Computed properties of In2Sb2S3Te3 (Cm)

This crystal was built from Bi2Sb2S3Te3 (Cm; itself made from Bi2Te3 by substitution) by replacing Bi by In.

PBE+D3(BJ): plane-wave DFT (VASP), gave the structure
PET-OMat-S+D3(BJ): machine-learned potential, relaxed for itself
LAK: meta-GGA DFT (VASP), at the PBE+D3(BJ) geometry

Computing times, on virtual CPUs of a shared server
Method | k-points | One run
PBE+D3(BJ) (VASP) | 7×4×7 | 3.7 min on 2 CPUs
LAK (VASP) | 7×4×7 | 6.4 min on 4 CPUs
PET-OMat-S+D3(BJ) | n/a | under 1 s on 1 CPU
One run is the wall time to compute the 10-atom cell from scratch, at fixed geometry with those k-points, plus any analysis of its bands, orbitals and charges, which differs between methods.

Spin-orbit coupling is left out of the properties listed below, though the crystal holds Te. The formation energy's elemental references include the S8 molecule.

data_In2Sb2S3Te3
_symmetry_space_group_name_H-M 'Cm'
_symmetry_Int_Tables_number 8
_cell_length_a 19.502
_cell_length_b 4.062
_cell_length_c 6.917
_cell_angle_alpha 90
_cell_angle_beta 99.28
_cell_angle_gamma 90
loop_
_atom_site_label
_atom_site_fract_x
_atom_site_fract_y
_atom_site_fract_z
S1 0.9988 0 0.983
S2 0.6661 0 0.9009
S3 0.8386 0 0.6022
Sb1 0.895 0 0.2977
Sb2 0.5982 0 0.1913
Te1 0.1865 0 0.4134
Te2 0.3082 0 0.0699
Te3 0.5027 0 0.5086
In1 0.4102 0 0.8035
In2 0.0958 0 0.7295

At 0 K, PET-OMat-S+D3(BJ) finds no imaginary vibration in a supercell of 80 atoms.

Band gap (eV): PBE+D3(BJ) gives 0.00, LAK gives 0.19
Formation energy (eV/atom): PBE+D3(BJ) gives −0.315, PET-OMat-S+D3(BJ) gives −0.333
Volume per atom (Å³): PBE+D3(BJ) gives 27.03, PET-OMat-S+D3(BJ) gives 26.97
Bulk modulus (GPa): PET-OMat-S+D3(BJ) gives 36

It has no band gap in PBE+D3(BJ).